Relaxed structures: Zn2GeSiN4

In Zn2GeSiN4, every Zn atom was replaced by Mg, Cd or Sn. Each began in the structure of Zn2GeSiN4, and the atoms and the lattice relaxed within its symmetry.

Zn2GeSiN4 (I-4), relaxed in PBEsol (VASP):
{"group": "I-4", "cell": {"a": 4.487, "c": 8.545}, "sites": [["Ge", "2b", 0, 0, 0.5], ["N", "8g", 0.2079, 0.2605, 0.3702], ["Si", "2c", 0, 0.5, 0.25], ["Zn", "2a", 0, 0, 0], ["Zn", "2d", 0, 0.5, 0.75]]}

Mg2GeSiN4 (I-4), relaxed in r2SCAN (VASP):
{"group": "I-4", "cell": {"a": 4.633, "c": 8.285}, "sites": [["Ge", "2b", 0, 0, 0.5], ["Mg", "2a", 0, 0, 0], ["Mg", "2d", 0, 0.5, 0.75], ["N", "8g", 0.2002, 0.2609, 0.3698], ["Si", "2c", 0, 0.5, 0.25]]}

Cd2GeSiN4 (I-4), relaxed in PBEsol (VASP):
{"group": "I-4", "cell": {"a": 4.837, "c": 8.461}, "sites": [["Cd", "2a", 0, 0, 0], ["Cd", "2d", 0, 0.5, 0.75], ["Ge", "2b", 0, 0, 0.5], ["N", "8g", 0.1718, 0.2591, 0.3702], ["Si", "2c", 0, 0.5, 0.25]]}

Sn2GeSiN4 (I-4), unstable to distortion according to a learned potential, relaxed in PBEsol (VASP):
{"group": "I-4", "cell": {"a": 5.451, "c": 7.333}, "sites": [["Ge", "2b", 0, 0, 0.5], ["N", "8g", 0.1382, 0.2596, 0.3714], ["Si", "2c", 0, 0.5, 0.25], ["Sn", "2a", 0, 0, 0], ["Sn", "2d", 0, 0.5, 0.75]]}

Sn2GeSiN4 (I-4), held on the lattice of Zn2GeSiN4, relaxed in r2SCAN (VASP):
{"group": "I-4", "cell": {"a": 4.5, "c": 8.52}, "sites": [["Ge", "2b", 0, 0, 0.5], ["N", "8g", 0.1524, 0.2546, 0.3677], ["Si", "2c", 0, 0.5, 0.25], ["Sn", "2a", 0, 0, 0], ["Sn", "2d", 0, 0.5, 0.75]]}

Sn2GeSiN4 (I-4), held on the lattice of Zn2GeSiN4, relaxed in PBEsol (VASP):
{"group": "I-4", "cell": {"a": 4.487, "c": 8.545}, "sites": [["Ge", "2b", 0, 0, 0.5], ["N", "8g", 0.1553, 0.2541, 0.368], ["Si", "2c", 0, 0.5, 0.25], ["Sn", "2a", 0, 0, 0], ["Sn", "2d", 0, 0.5, 0.75]]}
